Relaxed structures: NbMoSe4

Biaxial strain was applied to NbMoSe4 in the (0001) plane. Positive strain is tensile. The atoms and the rest of the lattice relaxed, so that the only stress is the imposed one.

NbMoSe4 (P-6m2), -1.2% biaxial strain in the (0001) plane, relaxed in rev-vdW-DF2 (VASP):
{"group": "P-6m2", "cell": {"a": 3.336, "c": 12.948}, "sites": [["Mo", "1c", "1/3", "2/3", 0], ["Nb", "1f", "2/3", "1/3", 0.5], ["Se", "2h", "1/3", "2/3", 0.3668], ["Se", "2i", "2/3", "1/3", 0.1285]]}

NbMoSe4 (P-6m2), -2.4% biaxial strain in the (0001) plane, relaxed in rev-vdW-DF2 (VASP):
{"group": "P-6m2", "cell": {"a": 3.295, "c": 13.024}, "sites": [["Mo", "1c", "1/3", "2/3", 0], ["Nb", "1f", "2/3", "1/3", 0.5], ["Se", "2h", "1/3", "2/3", 0.3663], ["Se", "2i", "2/3", "1/3", 0.1289]]}

NbMoSe4 (P-6m2), -3.6% biaxial strain in the (0001) plane, relaxed in rev-vdW-DF2 (VASP):
{"group": "P-6m2", "cell": {"a": 3.255, "c": 13.1}, "sites": [["Mo", "1c", "1/3", "2/3", 0], ["Nb", "1f", "2/3", "1/3", 0.5], ["Se", "2h", "1/3", "2/3", 0.3658], ["Se", "2i", "2/3", "1/3", 0.1293]]}

NbMoSe4 (P-6m2), -3.6% biaxial strain in the (0001) plane, other dimensions held, relaxed in rev-vdW-DF2 (VASP):
{"group": "P-6m2", "cell": {"a": 3.255, "c": 12.882}, "sites": [["Mo", "1c", "1/3", "2/3", 0], ["Nb", "1f", "2/3", "1/3", 0.5], ["Se", "2h", "1/3", "2/3", 0.3639], ["Se", "2i", "2/3", "1/3", 0.1312]]}
